Computed properties of Ca2SiSe4 (Ama2)

Ca2SiSe4 was modelled from Ca2SiS4 (Ama2) by replacing S by Se.

How was it computed?
The geometry is from r2SCAN (our DFT code, 500 eV cutoff) under symmetry constraints. Single-point runs followed with the hybrid HSE06 (VASP). Values from PBEsol (our DFT code) follow a separate relaxation.

Computing times, on virtual CPUs of a shared AMD EPYC server
Method | k-points | One run
r2SCAN (our DFT code) | 3×5×5 | 2.1 min on 1 CPU
PBEsol (our DFT code) | 3×5×5 | 67 s on 1 CPU
r2SCAN+D3(BJ) (our DFT code) | 3×5×5 | 72 s on 1 CPU
r2SCANh (VASP) | 2×3×3 | not given
HSE06 (VASP) | 2×3×3 | not given
One run is the wall time to compute the 14-atom cell from scratch, at fixed geometry with those k-points, plus any analysis of its bands, orbitals and charges, which differs between methods.

Where are the atoms?
The crystal is orthorhombic (Ama2). Its primitive cell in POSCAR format:
Ca2SiSe4
1.0
9.9401 0 0
0 5.1508 3.5746
0 -5.1508 3.5746
Si Se Ca
2 8 4
Direct
0.25 0.2277 0.6913
0.75 0.6913 0.2277
0.25 0.878 0.7307
0.75 0.7307 0.878
0.25 0.1687 0.3099
0.75 0.3099 0.1687
0.0637 0.4164 0.8697
0.9363 0.8697 0.4164
0.4363 0.4164 0.8697
0.5637 0.8697 0.4164
0 0.003 0.003
0.5 0.003 0.003
0.25 0.6356 0.2513
0.75 0.2513 0.6356

Si has 4 Se at 2.27 to 2.29 Å.

What does the calculation predict?
Band gap (eV): r2SCAN gives 2.77, HSE06 gives 3.30, PBEsol gives 2.24
Formation energy (eV/atom): r2SCAN gives −1.522, PBEsol gives −1.334
Volume per atom (Å³): r2SCAN gives 26.15, PBEsol gives 25.07
Mean static permittivity: r2SCAN gives 12.4, PBEsol gives 13.2
Bulk modulus (GPa): PBEsol gives 36
Harmonic-mean electron mass (m_e): r2SCAN gives 0.521, PBEsol gives 0.479

In r2SCAN the gap is direct; the valence edge is mainly Se p; the conduction edge is mainly Se p and Si s.

What is known of its stability?
At 0 K, r2SCAN finds no imaginary vibration at the zone centre, though the machine-learned potential PET-OMat-S finds a vibration that is very soft or unstable.